Relaxed structures: Cd2Zn3S5

Films of Cd2Zn3S5 with (11-20) faces were cut to different thicknesses. Each has the bulk's composition, and bare surfaces. Indices refer to the conventional cell of the ordered crystal (R3m). The in-plane lattice was held at the bulk's, and all atoms relaxed.

Cd2Zn3S5 (R3m), relaxed in PBE (VASP):
{"group": "R3m", "cell": {"a": 3.973, "c": 49.278}, "sites": [["Cd", "3a", 0, 0, 0.4644], ["Cd", "3a", 0, 0, 0.8705], ["S", "3a", 0, 0, 0.0479], ["S", "3a", 0, 0, 0.3186], ["S", "3a", 0, 0, 0.5161], ["S", "3a", 0, 0, 0.7769], ["S", "3a", 0, 0, 0.9223], ["Zn", "3a", 0, 0, 0.0001], ["Zn", "3a", 0, 0, 0.2707], ["Zn", "3a", 0, 0, 0.7293]]}

The (11-20) surface of Cd2Zn3S5 (R3m), 4.0 Å film, relaxed in PBE (VASP):
20
Lattice="16.5855 0 0 -0.9519 6.8159 0 0 0 14.9867" pbc="T T F"
S 8.921 0.087 6.205
S 5.184 2.024 6.202
S 12.122 2.804 6.441
S 1.835 3.733 6.484
S 14.955 5.32 6.513
Cd 6.597 0.187 7.102
Zn 3.099 1.939 7.121
Cd 9.8 2.223 7.134
Zn -0.324 3.578 7.188
Zn 12.865 4.802 7.258
Zn 13.341 1.394 7.728
Zn 0.152 0.17 7.799
Cd 6.121 3.595 7.884
Zn 2.623 5.346 7.865
Cd 9.324 5.631 7.852
S 2.311 0.325 8.502
S 15.431 1.912 8.473
S 11.646 6.212 8.545
S 8.445 3.495 8.782
S 4.708 5.432 8.785

The (11-20) surface of Cd2Zn3S5 (R3m), 6.0 Å film, relaxed in PBE (VASP):
30
Lattice="16.5855 0 0 -0.9519 6.8159 0 0 0 16.9733" pbc="T T F"
S 5.196 2.073 6.223
S 8.114 6.701 6.216
S 12.311 2.75 6.451
S 1.873 3.837 6.483
S 14.986 5.572 6.512
Cd 6.642 0.125 6.688
Cd 9.929 2.156 6.723
Zn 3.038 1.918 6.929
Zn -0.34 3.718 6.96
Zn 12.87 4.887 6.997
S 2.3 0.34 8.487
Zn 13.097 1.81 8.487
S 15.473 2.107 8.487
Cd 5.919 3.08 8.487
S 8.513 3.339 8.487
Zn 2.445 4.99 8.487
S 4.783 5.379 8.487
Cd 8.986 5.85 8.487
S 11.639 6.227 8.487
Zn 15.551 6.754 8.487
Zn 3.038 1.918 10.044
Zn -0.34 3.718 10.013
Zn 12.87 4.887 9.976
Cd 6.642 0.125 10.285
Cd 9.929 2.156 10.251
S 12.311 2.75 10.522
S 1.873 3.837 10.49
S 14.986 5.572 10.462
S 5.196 2.073 10.75
S 8.114 6.701 10.757

The (11-20) surface of Cd2Zn3S5 (R3m), 7.9 Å film, relaxed in PBE (VASP):
40
Lattice="16.5855 0 0 -0.9519 6.8159 0 0 0 18.96" pbc="T T F"
S 5.159 2.024 6.124
S 8.108 6.786 6.114
S 12.334 2.789 6.458
S 1.864 3.79 6.504
S 15.013 5.535 6.551
Cd 6.66 0.156 6.742
Cd 9.962 2.184 6.784
Zn 3.06 1.902 7.012
Zn -0.324 3.698 7.093
Zn 12.912 4.889 7.134
Cd 5.98 3.159 8.238
Cd 9.088 5.867 8.265
Zn 13.116 1.787 8.415
Zn 2.465 5.022 8.39
Zn 15.617 6.782 8.416
S 8.54 3.393 8.478
S 4.795 5.399 8.502
S 2.336 0.348 8.556
S 15.479 2.092 8.562
S 11.672 6.237 8.551
S 12.148 2.829 10.409
S 1.86 3.756 10.404
S 15.003 5.5 10.398
S 5.271 1.991 10.458
Zn 16.093 3.374 10.544
Zn 12.64 5.195 10.545
S 8.064 6.801 10.482
Zn 2.941 1.614 10.57
Cd 9.564 2.459 10.695
Cd 5.504 6.567 10.722
Zn 13.388 1.481 11.826
Zn 0.152 0.29 11.867
Zn 2.584 5.31 11.948
Cd 6.184 3.564 12.218
Cd 9.486 5.592 12.176
S 15.489 2.127 12.409
S 2.34 0.382 12.456
S 11.858 6.197 12.502
S 8.584 3.378 12.846
S 4.683 5.432 12.836
